Relaxed structures: InGa6As6Sb

Hydrostatic pressure was applied to InGa6As6Sb. The atoms and the lattice relaxed at each pressure.

InGa6As6Sb (R3m), relaxed in r2SCAN (our DFT code):
{"group": "R3m", "cell": {"a": 4.1, "c": 70.447}, "sites": [["As", "3a", 0, 0, 0.0385], ["As", "3a", 0, 0, 0.1766], ["As", "3a", 0, 0, 0.4639], ["As", "3a", 0, 0, 0.6075], ["As", "3a", 0, 0, 0.7512], ["As", "3a", 0, 0, 0.889], ["Ga", "3a", 0, 0, 0.0038], ["Ga", "3a", 0, 0, 0.1417], ["Ga", "3a", 0, 0, 0.2854], ["Ga", "3a", 0, 0, 0.429], ["Ga", "3a", 0, 0, 0.7163], ["Ga", "3a", 0, 0, 0.8543], ["In", "3a", 0, 0, 0.57], ["Sb", "3a", 0, 0, 0.323]]}

InGa6As6Sb (R3m), relaxed in PBEsol (VASP):
{"group": "R3m", "cell": {"a": 4.094, "c": 70.345}, "sites": [["As", "3a", 0, 0, 0.111], ["As", "3a", 0, 0, 0.2488], ["As", "3a", 0, 0, 0.3925], ["As", "3a", 0, 0, 0.5361], ["As", "3a", 0, 0, 0.8234], ["As", "3a", 0, 0, 0.9615], ["Ga", "3a", 0, 0, 0.1457], ["Ga", "3a", 0, 0, 0.2837], ["Ga", "3a", 0, 0, 0.571], ["Ga", "3a", 0, 0, 0.7148], ["Ga", "3a", 0, 0, 0.8583], ["Ga", "3a", 0, 0, 0.9962], ["In", "3a", 0, 0, 0.43], ["Sb", "3a", 0, 0, 0.6772]]}

InGa6As6Sb (R3m), relaxed in SOGGA (VASP):
{"group": "R3m", "cell": {"a": 4.077, "c": 70.077}, "sites": [["As", "3a", 0, 0, 0.0386], ["As", "3a", 0, 0, 0.1766], ["As", "3a", 0, 0, 0.4639], ["As", "3a", 0, 0, 0.6075], ["As", "3a", 0, 0, 0.7512], ["As", "3a", 0, 0, 0.889], ["Ga", "3a", 0, 0, 0.0039], ["Ga", "3a", 0, 0, 0.1416], ["Ga", "3a", 0, 0, 0.2853], ["Ga", "3a", 0, 0, 0.429], ["Ga", "3a", 0, 0, 0.7163], ["Ga", "3a", 0, 0, 0.8543], ["In", "3a", 0, 0, 0.5701], ["Sb", "3a", 0, 0, 0.3228]]}

InGa6As6Sb (R3m), relaxed in LDA (our DFT code):
{"group": "R3m", "cell": {"a": 4.051, "c": 69.602}, "sites": [["As", "3a", 0, 0, 0.111], ["As", "3a", 0, 0, 0.2488], ["As", "3a", 0, 0, 0.3925], ["As", "3a", 0, 0, 0.5361], ["As", "3a", 0, 0, 0.8234], ["As", "3a", 0, 0, 0.9615], ["Ga", "3a", 0, 0, 0.1457], ["Ga", "3a", 0, 0, 0.2837], ["Ga", "3a", 0, 0, 0.571], ["Ga", "3a", 0, 0, 0.7147], ["Ga", "3a", 0, 0, 0.8583], ["Ga", "3a", 0, 0, 0.9962], ["In", "3a", 0, 0, 0.4299], ["Sb", "3a", 0, 0, 0.6772]]}

InGa6As6Sb (R3m), at 2 GPa, relaxed in r2SCAN (our DFT code):
{"group": "R3m", "cell": {"a": 4.06, "c": 69.802}, "sites": [["As", "3a", 0, 0, 0.0386], ["As", "3a", 0, 0, 0.1765], ["As", "3a", 0, 0, 0.4639], ["As", "3a", 0, 0, 0.6076], ["As", "3a", 0, 0, 0.7512], ["As", "3a", 0, 0, 0.8889], ["Ga", "3a", 0, 0, 0.0038], ["Ga", "3a", 0, 0, 0.1416], ["Ga", "3a", 0, 0, 0.2854], ["Ga", "3a", 0, 0, 0.429], ["Ga", "3a", 0, 0, 0.7163], ["Ga", "3a", 0, 0, 0.8542], ["In", "3a", 0, 0, 0.5701], ["Sb", "3a", 0, 0, 0.3229]]}

InGa6As6Sb (R3m), at 2 GPa, relaxed in PBEsol (VASP):
{"group": "R3m", "cell": {"a": 4.052, "c": 69.665}, "sites": [["As", "3a", 0, 0, 0.0386], ["As", "3a", 0, 0, 0.1766], ["As", "3a", 0, 0, 0.4639], ["As", "3a", 0, 0, 0.6075], ["As", "3a", 0, 0, 0.7512], ["As", "3a", 0, 0, 0.889], ["Ga", "3a", 0, 0, 0.0039], ["Ga", "3a", 0, 0, 0.1416], ["Ga", "3a", 0, 0, 0.2853], ["Ga", "3a", 0, 0, 0.429], ["Ga", "3a", 0, 0, 0.7163], ["Ga", "3a", 0, 0, 0.8542], ["In", "3a", 0, 0, 0.5701], ["Sb", "3a", 0, 0, 0.3228]]}

InGa6As6Sb (R3m), at 2 GPa, relaxed in SOGGA (VASP):
{"group": "R3m", "cell": {"a": 4.038, "c": 69.443}, "sites": [["As", "3a", 0, 0, 0.1111], ["As", "3a", 0, 0, 0.2487], ["As", "3a", 0, 0, 0.3925], ["As", "3a", 0, 0, 0.5361], ["As", "3a", 0, 0, 0.8235], ["As", "3a", 0, 0, 0.9614], ["Ga", "3a", 0, 0, 0.1458], ["Ga", "3a", 0, 0, 0.2837], ["Ga", "3a", 0, 0, 0.571], ["Ga", "3a", 0, 0, 0.7147], ["Ga", "3a", 0, 0, 0.8584], ["Ga", "3a", 0, 0, 0.9961], ["In", "3a", 0, 0, 0.4299], ["Sb", "3a", 0, 0, 0.6772]]}

InGa6As6Sb (R3m), at 2 GPa, relaxed in LDA (our DFT code):
{"group": "R3m", "cell": {"a": 4.013, "c": 68.991}, "sites": [["As", "3a", 0, 0, 0.0386], ["As", "3a", 0, 0, 0.1766], ["As", "3a", 0, 0, 0.4639], ["As", "3a", 0, 0, 0.6075], ["As", "3a", 0, 0, 0.7512], ["As", "3a", 0, 0, 0.889], ["Ga", "3a", 0, 0, 0.0039], ["Ga", "3a", 0, 0, 0.1416], ["Ga", "3a", 0, 0, 0.2853], ["Ga", "3a", 0, 0, 0.429], ["Ga", "3a", 0, 0, 0.7163], ["Ga", "3a", 0, 0, 0.8542], ["In", "3a", 0, 0, 0.5701], ["Sb", "3a", 0, 0, 0.3228]]}

InGa6As6Sb (R3m), at 4 GPa, relaxed in r2SCAN (our DFT code):
{"group": "R3m", "cell": {"a": 4.025, "c": 69.247}, "sites": [["As", "3a", 0, 0, 0.1111], ["As", "3a", 0, 0, 0.2488], ["As", "3a", 0, 0, 0.3924], ["As", "3a", 0, 0, 0.5361], ["As", "3a", 0, 0, 0.8235], ["As", "3a", 0, 0, 0.9614], ["Ga", "3a", 0, 0, 0.1458], ["Ga", "3a", 0, 0, 0.2837], ["Ga", "3a", 0, 0, 0.571], ["Ga", "3a", 0, 0, 0.7146], ["Ga", "3a", 0, 0, 0.8584], ["Ga", "3a", 0, 0, 0.9961], ["In", "3a", 0, 0, 0.4298], ["Sb", "3a", 0, 0, 0.6771]]}

InGa6As6Sb (R3m), at 4 GPa, relaxed in PBEsol (VASP):
{"group": "R3m", "cell": {"a": 4.017, "c": 69.1}, "sites": [["As", "3a", 0, 0, 0.0386], ["As", "3a", 0, 0, 0.1765], ["As", "3a", 0, 0, 0.4639], ["As", "3a", 0, 0, 0.6076], ["As", "3a", 0, 0, 0.7512], ["As", "3a", 0, 0, 0.8889], ["Ga", "3a", 0, 0, 0.0039], ["Ga", "3a", 0, 0, 0.1416], ["Ga", "3a", 0, 0, 0.2853], ["Ga", "3a", 0, 0, 0.429], ["Ga", "3a", 0, 0, 0.7163], ["Ga", "3a", 0, 0, 0.8542], ["In", "3a", 0, 0, 0.5702], ["Sb", "3a", 0, 0, 0.3227]]}

InGa6As6Sb (R3m), at 4 GPa, relaxed in SOGGA (VASP):
{"group": "R3m", "cell": {"a": 4.003, "c": 68.878}, "sites": [["As", "3a", 0, 0, 0.0387], ["As", "3a", 0, 0, 0.1765], ["As", "3a", 0, 0, 0.4639], ["As", "3a", 0, 0, 0.6076], ["As", "3a", 0, 0, 0.7513], ["As", "3a", 0, 0, 0.8889], ["Ga", "3a", 0, 0, 0.004], ["Ga", "3a", 0, 0, 0.1416], ["Ga", "3a", 0, 0, 0.2853], ["Ga", "3a", 0, 0, 0.429], ["Ga", "3a", 0, 0, 0.7163], ["Ga", "3a", 0, 0, 0.8541], ["In", "3a", 0, 0, 0.5702], ["Sb", "3a", 0, 0, 0.3227]]}

InGa6As6Sb (R3m), at 4 GPa, relaxed in LDA (our DFT code):
{"group": "R3m", "cell": {"a": 3.979, "c": 68.45}, "sites": [["As", "3a", 0, 0, 0.0386], ["As", "3a", 0, 0, 0.1765], ["As", "3a", 0, 0, 0.4639], ["As", "3a", 0, 0, 0.6076], ["As", "3a", 0, 0, 0.7513], ["As", "3a", 0, 0, 0.8889], ["Ga", "3a", 0, 0, 0.0039], ["Ga", "3a", 0, 0, 0.1416], ["Ga", "3a", 0, 0, 0.2853], ["Ga", "3a", 0, 0, 0.429], ["Ga", "3a", 0, 0, 0.7163], ["Ga", "3a", 0, 0, 0.8542], ["In", "3a", 0, 0, 0.5702], ["Sb", "3a", 0, 0, 0.3228]]}

InGa6As6Sb (R3m), at 6 GPa, relaxed in r2SCAN (our DFT code):
{"group": "R3m", "cell": {"a": 3.994, "c": 68.749}, "sites": [["As", "3a", 0, 0, 0.1112], ["As", "3a", 0, 0, 0.2488], ["As", "3a", 0, 0, 0.3924], ["As", "3a", 0, 0, 0.5361], ["As", "3a", 0, 0, 0.8235], ["As", "3a", 0, 0, 0.9613], ["Ga", "3a", 0, 0, 0.1459], ["Ga", "3a", 0, 0, 0.2837], ["Ga", "3a", 0, 0, 0.571], ["Ga", "3a", 0, 0, 0.7146], ["Ga", "3a", 0, 0, 0.8584], ["Ga", "3a", 0, 0, 0.996], ["In", "3a", 0, 0, 0.4298], ["Sb", "3a", 0, 0, 0.6772]]}

InGa6As6Sb (R3m), at 6 GPa, relaxed in PBEsol (VASP):
{"group": "R3m", "cell": {"a": 3.985, "c": 68.57}, "sites": [["As", "3a", 0, 0, 0.1112], ["As", "3a", 0, 0, 0.2487], ["As", "3a", 0, 0, 0.3924], ["As", "3a", 0, 0, 0.5361], ["As", "3a", 0, 0, 0.8235], ["As", "3a", 0, 0, 0.9613], ["Ga", "3a", 0, 0, 0.1459], ["Ga", "3a", 0, 0, 0.2837], ["Ga", "3a", 0, 0, 0.5711], ["Ga", "3a", 0, 0, 0.7147], ["Ga", "3a", 0, 0, 0.8584], ["Ga", "3a", 0, 0, 0.996], ["In", "3a", 0, 0, 0.4297], ["Sb", "3a", 0, 0, 0.6773]]}

InGa6As6Sb (R3m), at 6 GPa, relaxed in SOGGA (VASP):
{"group": "R3m", "cell": {"a": 3.972, "c": 68.371}, "sites": [["As", "3a", 0, 0, 0.0387], ["As", "3a", 0, 0, 0.1765], ["As", "3a", 0, 0, 0.4639], ["As", "3a", 0, 0, 0.6076], ["As", "3a", 0, 0, 0.7513], ["As", "3a", 0, 0, 0.8888], ["Ga", "3a", 0, 0, 0.004], ["Ga", "3a", 0, 0, 0.1415], ["Ga", "3a", 0, 0, 0.2853], ["Ga", "3a", 0, 0, 0.4289], ["Ga", "3a", 0, 0, 0.7163], ["Ga", "3a", 0, 0, 0.8541], ["In", "3a", 0, 0, 0.5703], ["Sb", "3a", 0, 0, 0.3227]]}

InGa6As6Sb (R3m), at 6 GPa, relaxed in LDA (our DFT code):
{"group": "R3m", "cell": {"a": 3.949, "c": 67.962}, "sites": [["As", "3a", 0, 0, 0.0387], ["As", "3a", 0, 0, 0.1765], ["As", "3a", 0, 0, 0.4639], ["As", "3a", 0, 0, 0.6076], ["As", "3a", 0, 0, 0.7513], ["As", "3a", 0, 0, 0.8888], ["Ga", "3a", 0, 0, 0.004], ["Ga", "3a", 0, 0, 0.1416], ["Ga", "3a", 0, 0, 0.2853], ["Ga", "3a", 0, 0, 0.4289], ["Ga", "3a", 0, 0, 0.7163], ["Ga", "3a", 0, 0, 0.8541], ["In", "3a", 0, 0, 0.5703], ["Sb", "3a", 0, 0, 0.3227]]}

InGa6As6Sb (R3m), at 8 GPa, relaxed in r2SCAN (our DFT code):
{"group": "R3m", "cell": {"a": 3.965, "c": 68.299}, "sites": [["As", "3a", 0, 0, 0.0387], ["As", "3a", 0, 0, 0.1764], ["As", "3a", 0, 0, 0.4639], ["As", "3a", 0, 0, 0.6076], ["As", "3a", 0, 0, 0.7513], ["As", "3a", 0, 0, 0.8887], ["Ga", "3a", 0, 0, 0.004], ["Ga", "3a", 0, 0, 0.1415], ["Ga", "3a", 0, 0, 0.2854], ["Ga", "3a", 0, 0, 0.4289], ["Ga", "3a", 0, 0, 0.7163], ["Ga", "3a", 0, 0, 0.8541], ["In", "3a", 0, 0, 0.5703], ["Sb", "3a", 0, 0, 0.3228]]}

InGa6As6Sb (R3m), at 8 GPa, relaxed in PBEsol (VASP):
{"group": "R3m", "cell": {"a": 3.956, "c": 68.103}, "sites": [["As", "3a", 0, 0, 0.0387], ["As", "3a", 0, 0, 0.1765], ["As", "3a", 0, 0, 0.4639], ["As", "3a", 0, 0, 0.6076], ["As", "3a", 0, 0, 0.7513], ["As", "3a", 0, 0, 0.8888], ["Ga", "3a", 0, 0, 0.004], ["Ga", "3a", 0, 0, 0.1415], ["Ga", "3a", 0, 0, 0.2853], ["Ga", "3a", 0, 0, 0.4289], ["Ga", "3a", 0, 0, 0.7163], ["Ga", "3a", 0, 0, 0.8541], ["In", "3a", 0, 0, 0.5703], ["Sb", "3a", 0, 0, 0.3227]]}

InGa6As6Sb (R3m), at 8 GPa, relaxed in SOGGA (VASP):
{"group": "R3m", "cell": {"a": 3.944, "c": 67.916}, "sites": [["As", "3a", 0, 0, 0.0388], ["As", "3a", 0, 0, 0.1764], ["As", "3a", 0, 0, 0.4639], ["As", "3a", 0, 0, 0.6077], ["As", "3a", 0, 0, 0.7513], ["As", "3a", 0, 0, 0.8887], ["Ga", "3a", 0, 0, 0.0041], ["Ga", "3a", 0, 0, 0.1415], ["Ga", "3a", 0, 0, 0.2853], ["Ga", "3a", 0, 0, 0.4289], ["Ga", "3a", 0, 0, 0.7164], ["Ga", "3a", 0, 0, 0.854], ["In", "3a", 0, 0, 0.5703], ["Sb", "3a", 0, 0, 0.3227]]}

InGa6As6Sb (R3m), at 8 GPa, relaxed in LDA (our DFT code):
{"group": "R3m", "cell": {"a": 3.922, "c": 67.522}, "sites": [["As", "3a", 0, 0, 0.0387], ["As", "3a", 0, 0, 0.1765], ["As", "3a", 0, 0, 0.4639], ["As", "3a", 0, 0, 0.6077], ["As", "3a", 0, 0, 0.7513], ["As", "3a", 0, 0, 0.8888], ["Ga", "3a", 0, 0, 0.004], ["Ga", "3a", 0, 0, 0.1415], ["Ga", "3a", 0, 0, 0.2853], ["Ga", "3a", 0, 0, 0.4289], ["Ga", "3a", 0, 0, 0.7163], ["Ga", "3a", 0, 0, 0.854], ["In", "3a", 0, 0, 0.5703], ["Sb", "3a", 0, 0, 0.3227]]}
